Trigonal TiW3Si2C6 from first principles

TiW3Si2C6 was modelled from TiMo3Si2C6 (P3m1; itself made from SiC by substitution) by replacing Mo by W.

Structure relaxed by r2SCAN in the program VASP. Also run on that structure: the hybrid HSE06 (VASP). Relaxed separately: PBEsol (GPAW) and the machine-learned potential MACE-MPA-0.

Computing times, on virtual CPUs of a shared Intel Xeon server
Method | k-points | One run
r2SCAN (VASP) | 11×11×2 | not given
r2SCAN (GPAW) | 11×11×2 | 3.1 min on 8 CPUs
PBEsol (GPAW) | 11×11×2 | 1.7 min on 4 CPUs
r2SCAN+rVV10 (VASP) | 11×11×2 | not given
HSE06 (VASP) | 10×10×2 | not given
MACE-MPA-0 | n/a | under 1 s on 1 CPU
One run is the wall time to compute the 12-atom cell from scratch, at fixed geometry with those k-points, plus any analysis of its bands, orbitals and charges, which differs between methods. HSE06 (VASP) takes its exact exchange from every second k-point along each axis.

The formation energy's elemental references include diamond-cubic C. HSE06 tends to make a metal's bands too wide and its moments too large, so a GGA is often nearer to measurement. The density of states is a broadened average over interpolated bands, and can be 20% or more from the value at the Fermi level itself. A review of the runs doubts the density of states, as the average over energy may be far from the value at the Fermi level itself, and can even change the other way.

Method | Formation energy (eV/atom) | Volume per atom (Å³) | Density of states within 0.4 eV of E_F (states/eV per atom)
r2SCAN | 0.168 | 12.05 | 0.37
HSE06 | n/a | n/a | 0.29
PBEsol | 0.264 | 11.91 | 0.38
MACE-MPA-0 | 0.158 | 11.95 | n/a

It has no band gap in r2SCAN, and the states at the Fermi level are mainly W d. It has none in HSE06 either.

At 0 K, MACE-MPA-0 finds it unstable, with imaginary vibration at the zone centre (down to 34i cm⁻¹). In r2SCAN it is unstable against its elements.

The crystal is trigonal (P3m1). Its primitive cell in fractional coordinates:
a, b, c = 3.156, 3.156, 16.771 Å; α, β, γ = 90°, 90°, 120°
C 0 0 0.8908
C 0 0 0.3619
C 0.3333 0.6667 0.7168
C 0.6667 0.3333 0.2124
C 0.6667 0.3333 0.5413
C 0.3333 0.6667 0.0386
Si 0.6667 0.3333 0.3253
Si 0 0 0.007
Ti 0.3333 0.6667 0.1661
W 0.3333 0.6667 0.8361
W 0.6667 0.3333 0.6623
W 0 0 0.4875